Relaxed structures: Ba2BiTaO6

In Ba2BiTaO6, one Ta atom in 4 was replaced by Ge or Ru. All runs used one cell of 40 atoms, in which the atoms and the lattice relaxed.

Ba2BiTaO6 (C2/m), relaxed in r2SCAN:
{"group": "C2/m", "cell": {"a": 10.462, "b": 6.045, "c": 6.11, "beta": 125.29}, "sites": [["Ba", "4i", 0.2489, 0, 0.7442], ["Bi", "2a", 0, 0, 0], ["O", "4i", 0.2288, 0.5, 0.793], ["O", "8j", 0.0348, 0.2678, 0.3074], ["Ta", "2d", 0, 0.5, 0.5]]}

Ge substituting for Ta in Ba2BiTaO6 (C2/m), 1 in 4, spin-polarized, relaxed in r2SCAN:
{"group": "C2/m", "cell": {"a": 12.108, "b": 12.027, "c": 10.387, "beta": 125.41}, "sites": [["Ba", "4i", 0.1178, 0, 0.2557], ["Ba", "4i", 0.1353, 0.5, 0.2546], ["Ba", "8j", 0.1204, 0.2421, 0.7438], ["Bi", "4f", 0.25, 0.25, 0.5], ["Bi", "4i", 0.2498, 0, 0.0049], ["Ge", "2c", 0, 0, 0.5], ["O", "4i", 0.1266, 0, 0.7251], ["O", "4i", 0.1488, 0.5, 0.7299], ["O", "8j", 0.0968, 0.3835, 0.4645], ["O", "8j", 0.0992, 0.3641, 0.97], ["O", "8j", 0.1011, 0.1317, 0.9716], ["O", "8j", 0.1075, 0.1156, 0.4859], ["O", "8j", 0.1428, 0.2454, 0.2318], ["Ta", "2d", 0, 0.5, 0.5], ["Ta", "4g", 0, 0.2494, 0]]}

Ge substituting for Ta in Ba2BiTaO6 (C2/m), 1 in 4, spin-polarized, relaxed in PBEsol:
{"group": "C2/m", "cell": {"a": 12.063, "b": 11.954, "c": 10.32, "beta": 125.33}, "sites": [["Ba", "4i", 0.1163, 0.5, 0.2549], ["Ba", "4i", 0.1345, 0, 0.255], ["Ba", "8j", 0.1193, 0.258, 0.7433], ["Bi", "4f", 0.25, 0.25, 0.5], ["Bi", "4i", 0.2492, 0, 0.9948], ["Ge", "2d", 0, 0.5, 0.5], ["O", "4i", 0.132, 0.5, 0.7276], ["O", "4i", 0.1538, 0, 0.7289], ["O", "8j", 0.0931, 0.1168, 0.4578], ["O", "8j", 0.0954, 0.1344, 0.9632], ["O", "8j", 0.0978, 0.3677, 0.9654], ["O", "8j", 0.1052, 0.3842, 0.481], ["O", "8j", 0.1476, 0.2543, 0.2313], ["Ta", "2c", 0, 0, 0.5], ["Ta", "4g", 0, 0.2503, 0]]}

Ru substituting for Ta in Ba2BiTaO6 (C2/m), 1 in 4, spin-polarized, relaxed in r2SCAN:
{"group": "C2/m", "cell": {"a": 12.177, "b": 12.062, "c": 10.435, "beta": 125.29}, "sites": [["Ba", "4i", 0.1183, 0.5, 0.2513], ["Ba", "4i", 0.1285, 0, 0.2511], ["Ba", "8j", 0.1215, 0.2549, 0.7468], ["Bi", "4f", 0.25, 0.25, 0.5], ["Bi", "4i", 0.2492, 0, 0.9929], ["O", "4i", 0.1364, 0.5, 0.7277], ["O", "4i", 0.15, 0, 0.7289], ["O", "8j", 0.0947, 0.1162, 0.4621], ["O", "8j", 0.0959, 0.1359, 0.9649], ["O", "8j", 0.0986, 0.3683, 0.9683], ["O", "8j", 0.1026, 0.3842, 0.4764], ["O", "8j", 0.1455, 0.2536, 0.2298], ["Ru", "2d", 0, 0.5, 0.5], ["Ta", "2c", 0, 0, 0.5], ["Ta", "4g", 0, 0.2504, 0]]}

Ru substituting for Ta in Ba2BiTaO6 (C2/m), 1 in 4, spin-polarized, relaxed in PBEsol:
{"group": "C2/m", "cell": {"a": 12.132, "b": 11.979, "c": 10.357, "beta": 125.18}, "sites": [["Ba", "4i", 0.1173, 0.5, 0.2507], ["Ba", "4i", 0.127, 0, 0.2511], ["Ba", "8j", 0.1202, 0.255, 0.746], ["Bi", "4f", 0.25, 0.25, 0.5], ["Bi", "4i", 0.2483, 0, 0.9935], ["O", "4i", 0.1417, 0.5, 0.7271], ["O", "4i", 0.1535, 0, 0.7284], ["O", "8j", 0.0921, 0.1167, 0.4573], ["O", "8j", 0.0929, 0.1342, 0.9592], ["O", "8j", 0.0951, 0.3676, 0.962], ["O", "8j", 0.0986, 0.3841, 0.4696], ["O", "8j", 0.1498, 0.2525, 0.2294], ["Ru", "2d", 0, 0.5, 0.5], ["Ta", "2c", 0, 0, 0.5], ["Ta", "4g", 0, 0.2501, 0]]}
